Relaxed structures: In3Al4As5Sb2

In In3Al4As5Sb2, one In atom in 9 (site 2 of 3) was replaced by Cd or Pb. All runs used one cell of 42 atoms, in which the atoms and the lattice relaxed.

In3Al4As5Sb2 (Cm), relaxed in r2SCAN:
{"group": "Cm", "cell": {"a": 7.353, "b": 4.245, "c": 24.399, "beta": 95.77}, "sites": [["Al", "2a", 0.0013, 0, 0.0038], ["Al", "2a", 0.0698, 0.5, 0.7094], ["Al", "2a", 0.1428, 0, 0.4286], ["Al", "2a", 0.3594, 0.5, 0.578], ["As", "2a", 0.0349, 0, 0.1048], ["As", "2a", 0.1034, 0.5, 0.8103], ["As", "2a", 0.2505, 0.5, 0.2515], ["As", "2a", 0.3932, 0.5, 0.6796], ["As", "2a", 0.4663, 0, 0.3991], ["In", "2a", 0.2143, 0.5, 0.143], ["In", "2a", 0.2829, 0, 0.8487], ["In", "2a", 0.4299, 0, 0.2898], ["Sb", "2a", 0.1796, 0, 0.5385], ["Sb", "2a", 0.3216, 0, 0.9649]]}

In3Al4As5Sb2 (Cm), relaxed in PBEsol:
{"group": "Cm", "cell": {"a": 7.334, "b": 4.234, "c": 24.319, "beta": 95.78}, "sites": [["Al", "2a", 0.0012, 0, 0.0038], ["Al", "2a", 0.0697, 0.5, 0.7093], ["Al", "2a", 0.1427, 0, 0.4284], ["Al", "2a", 0.3594, 0.5, 0.578], ["As", "2a", 0.035, 0, 0.105], ["As", "2a", 0.1035, 0.5, 0.8105], ["As", "2a", 0.2505, 0.5, 0.2516], ["As", "2a", 0.3932, 0.5, 0.6799], ["As", "2a", 0.4663, 0, 0.3991], ["In", "2a", 0.2144, 0.5, 0.1431], ["In", "2a", 0.2829, 0, 0.8487], ["In", "2a", 0.4299, 0, 0.2898], ["Sb", "2a", 0.1796, 0, 0.5383], ["Sb", "2a", 0.3215, 0, 0.9647]]}

Cd substituting for In (site 2 of 3) in In3Al4As5Sb2 (Cm), 1 in 9, relaxed in r2SCAN:
42
Lattice="6.3525 3.6671 0.0008 -6.353 3.6679 -0.0016 -2.1132 1.2201 24.3472" pbc="T T T"
Al -6.353 3.668 0.105
Al -2.121 3.667 0.106
Al 2.116 3.67 0.107
As -6.343 3.662 2.543
As -2.127 3.662 2.544
As 2.118 3.678 2.544
In -2.105 1.216 3.514
In -4.235 4.905 3.513
In -0.013 4.883 3.514
As -2.13 1.23 6.12
As -4.233 4.872 6.118
As 0.017 4.897 6.119
In 0.002 2.444 7.024
In -2.116 6.111 7.024
Cd -4.233 2.444 7.112
As -4.233 2.444 9.745
As 0.002 2.444 9.699
As -2.116 6.111 9.698
Al -6.338 3.659 10.409
Al -2.129 3.659 10.411
Al 2.12 3.681 10.411
Sb -6.357 3.67 13.097
Sb -2.108 3.67 13.098
Sb 2.12 3.658 13.099
Al -2.119 1.224 14.083
Al -4.233 4.883 14.082
Al 0.007 4.891 14.083
As -4.233 4.887 16.55
As -2.116 1.222 16.55
As 0.004 4.89 16.55
Al -4.232 2.443 17.277
Al 0.003 2.444 17.273
Al -2.116 6.111 17.273
As -4.231 2.443 19.726
As 0.003 2.444 19.723
As -2.115 6.11 19.722
In -6.35 3.666 20.661
In -2.114 3.666 20.666
In 2.121 3.665 20.666
Sb -6.35 3.666 23.478
Sb -2.114 3.666 23.485
Sb 2.121 3.665 23.486

Cd substituting for In (site 2 of 3) in In3Al4As5Sb2 (Cm), 1 in 9, relaxed in PBEsol:
42
Lattice="6.3365 3.6573 0.0008 -6.3374 3.6589 -0.0017 -2.1076 1.2168 24.2435" pbc="T T T"
Al -6.337 3.658 0.106
Al -2.114 3.657 0.107
Al 2.112 3.66 0.108
As -6.326 3.652 2.544
As -2.122 3.652 2.544
As 2.113 3.669 2.545
In -2.099 1.212 3.507
In -4.224 4.892 3.506
In -0.013 4.869 3.507
As -2.135 1.233 6.105
As -4.223 4.848 6.104
As 0.027 4.891 6.105
In 0.002 2.438 6.99
In -2.111 6.096 6.989
Cd -4.223 2.438 7.086
As -4.223 2.438 9.697
As 0.001 2.438 9.654
As -2.112 6.096 9.653
Al -6.325 3.652 10.358
Al -2.123 3.651 10.359
Al 2.113 3.67 10.36
Sb 2.114 3.648 13.038
Sb -6.342 3.662 13.036
Sb -2.103 3.661 13.037
Al -2.115 1.221 14.014
Al -4.223 4.87 14.013
Al 0.007 4.879 14.014
As -2.111 1.219 16.482
As -4.223 4.874 16.481
As 0.004 4.877 16.482
Al -4.222 2.437 17.196
Al 0.002 2.438 17.191
Al -2.111 6.095 17.191
As -4.22 2.437 19.646
As 0.004 2.437 19.642
As -2.11 6.094 19.641
In -6.334 3.657 20.573
In -2.108 3.656 20.577
In 2.116 3.655 20.578
Sb -6.333 3.656 23.376
Sb -2.108 3.656 23.381
Sb 2.117 3.655 23.382

Pb substituting for In (site 2 of 3) in In3Al4As5Sb2 (Cm), 1 in 9, spin-polarized, relaxed in r2SCAN:
42
Lattice="6.3873 3.6858 -0.001 -6.3889 3.6886 0.002 -2.1354 1.2329 24.4124" pbc="T T T"
Al -6.381 3.684 0.058
Al -2.136 3.683 0.058
Al 2.13 3.694 0.057
As -6.372 3.679 2.513
As -2.143 3.678 2.513
As 2.131 3.703 2.512
In -2.109 1.217 3.433
In -4.258 4.936 3.432
In -0.016 4.905 3.431
As -2.027 1.17 6.07
As -0.107 4.858 6.068
As -4.262 5.038 6.069
Pb -4.26 2.459 7.073
In 0 2.46 7.101
In -2.132 6.145 7.102
As -0.005 2.461 9.768
As -2.135 6.148 9.769
As -4.264 2.462 9.908
Al -6.403 3.697 10.524
Al -2.125 3.696 10.523
Al 2.124 3.678 10.522
Sb -6.403 3.697 13.19
Sb -2.127 3.696 13.19
Sb 2.123 3.68 13.189
Al -2.14 1.236 14.144
Al -4.266 4.914 14.146
Al -0.001 4.923 14.145
As -2.136 1.233 16.611
As -4.266 4.917 16.612
As -0.004 4.922 16.611
Al -4.262 2.461 17.336
Al -0.005 2.462 17.328
Al -2.137 6.148 17.329
As -4.26 2.459 19.784
As -0.004 2.463 19.777
As -2.137 6.147 19.778
In -6.393 3.691 20.695
In -2.132 3.69 20.71
In 2.125 3.687 20.709
Sb -6.394 3.692 23.516
Sb -2.135 3.691 23.538
Sb 2.123 3.689 23.537

Pb substituting for In (site 2 of 3) in In3Al4As5Sb2 (Cm), 1 in 9, spin-polarized, relaxed in PBEsol:
42
Lattice="6.3733 3.6772 -0.0015 -6.3754 3.6808 0.003 -2.1338 1.2319 24.3103" pbc="T T T"
Al -6.368 3.677 0.058
Al -2.132 3.675 0.058
Al 2.125 3.686 0.057
As -6.361 3.673 2.513
As -2.136 3.672 2.514
As 2.126 3.691 2.512
In -2.108 1.217 3.422
In -4.249 4.921 3.422
In -0.013 4.896 3.421
As -2.033 1.174 6.055
As -0.101 4.852 6.053
As -4.254 5.02 6.054
Pb -4.253 2.455 7.048
In -0.002 2.454 7.079
In -2.128 6.133 7.081
As -0.005 2.456 9.729
As -2.131 6.135 9.73
As -4.256 2.457 9.853
Al -6.393 3.691 10.469
Al -2.118 3.689 10.467
Al 2.119 3.666 10.466
Sb -6.39 3.689 13.127
Sb -2.127 3.688 13.127
Sb 2.116 3.675 13.125
Al -2.137 1.234 14.08
Al -4.258 4.905 14.083
Al -0.004 4.913 14.081
As -2.134 1.232 16.545
As -4.259 4.908 16.547
As -0.007 4.912 16.546
Al -0.007 2.458 17.248
Al -2.135 6.135 17.25
Al -4.255 2.457 17.257
As -4.253 2.455 19.706
As -0.007 2.46 19.699
As -2.136 6.134 19.7
In -6.381 3.684 20.607
In -2.13 3.683 20.623
In 2.118 3.68 20.622
Sb -6.385 3.686 23.416
Sb -2.134 3.685 23.438
Sb 2.115 3.683 23.436
